Computed properties of Ba2NiPdO6 (P3m1)

Ba2NiPdO6 was built from BaNiO3 (P63mc) by replacing 50% of the Ni by Pd in an ordered pattern.

How was it computed?
We optimised the atoms and lattice with plane-wave PBEsol in VASP, keeping the symmetry. We then ran the hybrid HSE06 (our DFT code) on the result. For comparison we relaxed it with PBEsol+U (our DFT code; an effective U of 5.3 eV on Ni d (orthogonalised atomic orbitals)).

Computing times, on virtual CPUs of a shared AMD EPYC server
Method | k-points | One run
PBEsol (VASP) | 6×6×6 | not given
PBEsol+U (our DFT code) | 6×6×6 | 19 s on 1 CPU
r2SCAN (our DFT code) | 6×6×6 | 50 s on 1 CPU
v2-sregTM (VASP) | 6×6×6 | not given
MN12-SX (VASP) | 3×3×3 | not given
HSE06 (our DFT code) | 3×3×3 | 40 s on 1 CPU
One run is the wall time to compute the 10-atom cell from scratch, at fixed geometry with those k-points, plus any analysis of its bands, orbitals and charges, which differs between methods.

The properties listed below are for a state with no moment on Ni.

Where are the atoms?
The crystal is trigonal (P3m1). Its primitive cell in POSCAR format:
Ba2NiPdO6
1.0
5.6115 0 0
-2.8058 4.8597 0
0 0 5.0697
O Pd Ni Ba
6 1 1 2
Direct
0.1512 0.8488 0.4947
0.3016 0.1508 0.9611
0.1512 0.3023 0.4947
0.8492 0.1508 0.9611
0.6977 0.8488 0.4947
0.8492 0.6984 0.9611
0 0 0.2295
0 0 0.7286
0.3333 0.6667 0.0301
0.6667 0.3333 0.5569

What is known of its stability?
At 0 K, PBEsol finds no imaginary vibration at the zone centre. r2SCAN in our DFT code and the machine-learned potential PET-OMAD-S relax the crystal into a higher symmetry, or very nearly so. Its PBEsol energy of mixing from BaNiO3 and BaPdO3 in the P63mc structure is +8 meV/atom.

What does the calculation predict?
Band gap (eV): PBEsol gives 0.97, HSE06 gives 3.00, PBEsol+U gives 1.27
Formation energy (eV/atom): PBEsol gives −1.695
Volume per atom (Å³): PBEsol gives 13.83, PBEsol+U gives 13.84
Bulk modulus (GPa): PBEsol gives 72, PBEsol+U gives 71

In PBEsol the gap is indirect; the valence edge is mainly O p and Ni d; the conduction edge is mainly Ni d and O p.